Relaxed structures: CH7N7O4

Hydrostatic pressure was applied to CH7N7O4. The atoms and the lattice relaxed at each pressure.

CH7N7O4 (Pc), relaxed in HSE06+D3(BJ):
{"group": "Pc", "cell": {"a": 3.531, "b": 7.292, "c": 13.805, "beta": 93.0}, "sites": [["C", "2a", 0.3482, 0.4697, 0.1995], ["H", "2a", 0.0138, 0.2751, 0.029], ["H", "2a", 0.0947, 0.2194, 0.2046], ["H", "2a", 0.1608, 0.4212, 0.3352], ["H", "2a", 0.3922, 0.1498, 0.0559], ["H", "2a", 0.4068, 0.3753, 0.8205], ["H", "2a", 0.5464, 0.441, 0.5738], ["H", "2a", 0.6059, 0.2886, 0.6707], ["N", "2a", 0.235, 0.308, 0.1628], ["N", "2a", 0.2724, 0.2743, 0.0648], ["N", "2a", 0.2965, 0.4922, 0.7916], ["N", "2a", 0.5125, 0.4105, 0.644], ["N", "2a", 0.7779, 0.0374, 0.8215], ["N", "2a", 0.8144, 0.1849, 0.4419], ["N", "2a", 0.8883, 0.1315, 0.3502], ["O", "2a", 0.6345, 0.152, 0.8726], ["O", "2a", 0.6651, 0.0922, 0.502], ["O", "2a", 0.8397, 0.0655, 0.7358], ["O", "2a", 0.9172, 0.3439, 0.4572]]}

CH7N7O4 (Pc), at 1 GPa, relaxed in r2SCAN+D3(BJ):
{"group": "Pc", "cell": {"a": 3.308, "b": 7.199, "c": 13.656, "beta": 95.76}, "sites": [["C", "2a", 0.3439, 0.4701, 0.1981], ["H", "2a", 0.0878, 0.2117, 0.1997], ["H", "2a", 0.1545, 0.4167, 0.3334], ["H", "2a", 0.386, 0.1433, 0.0514], ["H", "2a", 0.402, 0.3726, 0.8212], ["H", "2a", 0.5507, 0.4362, 0.5732], ["H", "2a", 0.6061, 0.282, 0.672], ["H", "2a", 0.9902, 0.2775, 0.0225], ["N", "2a", 0.2406, 0.3028, 0.1602], ["N", "2a", 0.272, 0.2723, 0.0599], ["N", "2a", 0.289, 0.4923, 0.7908], ["N", "2a", 0.5003, 0.4038, 0.6428], ["N", "2a", 0.7932, 0.033, 0.8246], ["N", "2a", 0.8171, 0.1944, 0.4468], ["N", "2a", 0.9002, 0.1412, 0.3541], ["O", "2a", 0.6395, 0.1502, 0.875], ["O", "2a", 0.6818, 0.0957, 0.5086], ["O", "2a", 0.8668, 0.0625, 0.7384], ["O", "2a", 0.9007, 0.3607, 0.4609]]}

CH7N7O4 (Pc), at 1 GPa, relaxed in rVV10:
{"group": "Pc", "cell": {"a": 3.34, "b": 7.22, "c": 13.688, "beta": 96.2}, "sites": [["C", "2a", 0.3439, 0.4678, 0.198], ["H", "2a", 0.088, 0.2073, 0.1989], ["H", "2a", 0.1504, 0.4166, 0.3339], ["H", "2a", 0.3863, 0.1394, 0.05], ["H", "2a", 0.4024, 0.3728, 0.8217], ["H", "2a", 0.554, 0.4388, 0.5728], ["H", "2a", 0.6058, 0.2826, 0.6719], ["H", "2a", 0.9883, 0.2734, 0.021], ["N", "2a", 0.2433, 0.2989, 0.16], ["N", "2a", 0.2718, 0.2691, 0.0585], ["N", "2a", 0.2892, 0.4936, 0.7912], ["N", "2a", 0.5004, 0.4056, 0.6425], ["N", "2a", 0.7927, 0.0344, 0.8246], ["N", "2a", 0.8183, 0.1952, 0.4484], ["N", "2a", 0.9032, 0.1411, 0.3547], ["O", "2a", 0.6372, 0.1529, 0.8754], ["O", "2a", 0.6871, 0.095, 0.5114], ["O", "2a", 0.8636, 0.0638, 0.7369], ["O", "2a", 0.8963, 0.3644, 0.4618]]}

CH7N7O4 (Pc), at 1 GPa, relaxed in HSE06+D3(BJ):
{"group": "Pc", "cell": {"a": 3.406, "b": 7.215, "c": 13.647, "beta": 94.55}, "sites": [["C", "2a", 0.3459, 0.4697, 0.1989], ["H", "2a", 0.0022, 0.2759, 0.0243], ["H", "2a", 0.091, 0.2145, 0.2017], ["H", "2a", 0.1548, 0.4185, 0.3348], ["H", "2a", 0.3932, 0.1472, 0.0527], ["H", "2a", 0.4043, 0.3741, 0.8217], ["H", "2a", 0.5492, 0.4386, 0.5734], ["H", "2a", 0.6068, 0.2846, 0.6717], ["N", "2a", 0.2361, 0.3052, 0.161], ["N", "2a", 0.2718, 0.2735, 0.0617], ["N", "2a", 0.2924, 0.4928, 0.7918], ["N", "2a", 0.5085, 0.4072, 0.6437], ["N", "2a", 0.7859, 0.0352, 0.8229], ["N", "2a", 0.815, 0.1891, 0.4447], ["N", "2a", 0.8937, 0.1359, 0.3527], ["O", "2a", 0.6381, 0.1515, 0.8735], ["O", "2a", 0.6726, 0.093, 0.5055], ["O", "2a", 0.8533, 0.0635, 0.7369], ["O", "2a", 0.9074, 0.3517, 0.4598]]}

CH7N7O4 (Pc), at 2 GPa, relaxed in r2SCAN+D3(BJ):
{"group": "Pc", "cell": {"a": 3.25, "b": 7.123, "c": 13.561, "beta": 96.78}, "sites": [["C", "2a", 0.3383, 0.4717, 0.1976], ["H", "2a", 0.0852, 0.2088, 0.1978], ["H", "2a", 0.1474, 0.4161, 0.3327], ["H", "2a", 0.3909, 0.1408, 0.0507], ["H", "2a", 0.3962, 0.3699, 0.8218], ["H", "2a", 0.5525, 0.4343, 0.5734], ["H", "2a", 0.6036, 0.2777, 0.6726], ["H", "2a", 0.9888, 0.2767, 0.0194], ["N", "2a", 0.2405, 0.3018, 0.1593], ["N", "2a", 0.2757, 0.2715, 0.0585], ["N", "2a", 0.2798, 0.4903, 0.7905], ["N", "2a", 0.4909, 0.3996, 0.6422], ["N", "2a", 0.8006, 0.0308, 0.8254], ["N", "2a", 0.8199, 0.1983, 0.4486], ["N", "2a", 0.9063, 0.1451, 0.3556], ["O", "2a", 0.6446, 0.1495, 0.8755], ["O", "2a", 0.6991, 0.096, 0.5116], ["O", "2a", 0.8756, 0.0602, 0.7388], ["O", "2a", 0.8865, 0.3682, 0.4615]]}

CH7N7O4 (Pc), at 2 GPa, relaxed in rVV10:
{"group": "Pc", "cell": {"a": 3.29, "b": 7.085, "c": 13.688, "beta": 97.71}, "sites": [["C", "2a", 0.3337, 0.4711, 0.1966], ["H", "2a", 0.0867, 0.2024, 0.1955], ["H", "2a", 0.1433, 0.4136, 0.3305], ["H", "2a", 0.3911, 0.3687, 0.8213], ["H", "2a", 0.3984, 0.1351, 0.0508], ["H", "2a", 0.5541, 0.4348, 0.574], ["H", "2a", 0.5993, 0.2748, 0.6728], ["H", "2a", 0.9943, 0.2706, 0.0171], ["N", "2a", 0.242, 0.298, 0.1582], ["N", "2a", 0.2712, 0.4899, 0.789], ["N", "2a", 0.2808, 0.2674, 0.0575], ["N", "2a", 0.4833, 0.3978, 0.6416], ["N", "2a", 0.8023, 0.029, 0.8265], ["N", "2a", 0.8228, 0.2025, 0.4511], ["N", "2a", 0.9119, 0.1491, 0.3578], ["O", "2a", 0.6431, 0.1502, 0.8759], ["O", "2a", 0.7217, 0.0957, 0.5155], ["O", "2a", 0.8685, 0.3776, 0.4626], ["O", "2a", 0.8738, 0.058, 0.7391]]}

CH7N7O4 (Pc), at 2 GPa, relaxed in HSE06+D3(BJ):
{"group": "Pc", "cell": {"a": 3.328, "b": 7.139, "c": 13.537, "beta": 95.7}, "sites": [["C", "2a", 0.3425, 0.4706, 0.1986], ["H", "2a", 0.0874, 0.2111, 0.1996], ["H", "2a", 0.1479, 0.4178, 0.3343], ["H", "2a", 0.3961, 0.1446, 0.0514], ["H", "2a", 0.3999, 0.3716, 0.8225], ["H", "2a", 0.5518, 0.4368, 0.5734], ["H", "2a", 0.6072, 0.2806, 0.6725], ["H", "2a", 0.9974, 0.2758, 0.0209], ["N", "2a", 0.2366, 0.3036, 0.1599], ["N", "2a", 0.274, 0.2726, 0.06], ["N", "2a", 0.2871, 0.4918, 0.7918], ["N", "2a", 0.5028, 0.4036, 0.6435], ["N", "2a", 0.7917, 0.0325, 0.8237], ["N", "2a", 0.8167, 0.1935, 0.4467], ["N", "2a", 0.8974, 0.1406, 0.3541], ["O", "2a", 0.6417, 0.1505, 0.874], ["O", "2a", 0.6836, 0.0942, 0.5082], ["O", "2a", 0.8617, 0.0608, 0.7373], ["O", "2a", 0.8987, 0.3594, 0.4613]]}

CH7N7O4 (Pc), at 4 GPa, relaxed in r2SCAN+D3(BJ):
{"group": "Pc", "cell": {"a": 3.178, "b": 6.951, "c": 13.469, "beta": 98.58}, "sites": [["C", "2a", 0.3228, 0.477, 0.1959], ["H", "2a", 0.0017, 0.2705, 0.0147], ["H", "2a", 0.0846, 0.2032, 0.1948], ["H", "2a", 0.1375, 0.415, 0.3297], ["H", "2a", 0.3775, 0.3619, 0.8212], ["H", "2a", 0.415, 0.1348, 0.0529], ["H", "2a", 0.5511, 0.4298, 0.5739], ["H", "2a", 0.5901, 0.2666, 0.6725], ["N", "2a", 0.2418, 0.3007, 0.1579], ["N", "2a", 0.2517, 0.4832, 0.7879], ["N", "2a", 0.2928, 0.2684, 0.0578], ["N", "2a", 0.465, 0.3891, 0.64], ["N", "2a", 0.8114, 0.0246, 0.8275], ["N", "2a", 0.8275, 0.2077, 0.4518], ["N", "2a", 0.9184, 0.1546, 0.3587], ["O", "2a", 0.6509, 0.1459, 0.8768], ["O", "2a", 0.753, 0.0981, 0.5178], ["O", "2a", 0.8456, 0.3844, 0.4613], ["O", "2a", 0.8838, 0.0545, 0.7404]]}

CH7N7O4 (Pc), at 4 GPa, relaxed in rVV10:
{"group": "Pc", "cell": {"a": 3.214, "b": 6.946, "c": 13.585, "beta": 99.2}, "sites": [["C", "2a", 0.3227, 0.4745, 0.1954], ["H", "2a", 0.0018, 0.2673, 0.0133], ["H", "2a", 0.086, 0.1971, 0.193], ["H", "2a", 0.1383, 0.4108, 0.3286], ["H", "2a", 0.3781, 0.3635, 0.8213], ["H", "2a", 0.4155, 0.1304, 0.0515], ["H", "2a", 0.5512, 0.4312, 0.5742], ["H", "2a", 0.5889, 0.2662, 0.6728], ["N", "2a", 0.2459, 0.2961, 0.1573], ["N", "2a", 0.2506, 0.4855, 0.7873], ["N", "2a", 0.2942, 0.2654, 0.0566], ["N", "2a", 0.4625, 0.3897, 0.6398], ["N", "2a", 0.811, 0.0249, 0.8281], ["N", "2a", 0.8276, 0.2092, 0.4537], ["N", "2a", 0.9221, 0.1558, 0.3603], ["O", "2a", 0.6484, 0.1484, 0.8771], ["O", "2a", 0.7618, 0.0973, 0.5206], ["O", "2a", 0.8354, 0.3889, 0.4625], ["O", "2a", 0.8802, 0.0543, 0.7401]]}

CH7N7O4 (Pc), at 4 GPa, relaxed in HSE06+D3(BJ):
{"group": "Pc", "cell": {"a": 3.231, "b": 6.968, "c": 13.457, "beta": 97.64}, "sites": [["C", "2a", 0.3317, 0.4732, 0.197], ["H", "2a", 0.0841, 0.2037, 0.1957], ["H", "2a", 0.1359, 0.4146, 0.3308], ["H", "2a", 0.3876, 0.3666, 0.8223], ["H", "2a", 0.4098, 0.1377, 0.0516], ["H", "2a", 0.5544, 0.4337, 0.574], ["H", "2a", 0.6021, 0.2721, 0.6733], ["H", "2a", 0.9998, 0.2713, 0.0158], ["N", "2a", 0.2362, 0.3005, 0.1577], ["N", "2a", 0.2686, 0.4884, 0.7897], ["N", "2a", 0.2836, 0.269, 0.0581], ["N", "2a", 0.485, 0.3957, 0.6421], ["N", "2a", 0.8019, 0.0268, 0.8263], ["N", "2a", 0.823, 0.203, 0.4502], ["N", "2a", 0.9083, 0.1498, 0.3578], ["O", "2a", 0.6447, 0.1474, 0.8752], ["O", "2a", 0.7217, 0.0967, 0.5139], ["O", "2a", 0.8698, 0.3761, 0.4623], ["O", "2a", 0.8741, 0.0556, 0.7399]]}
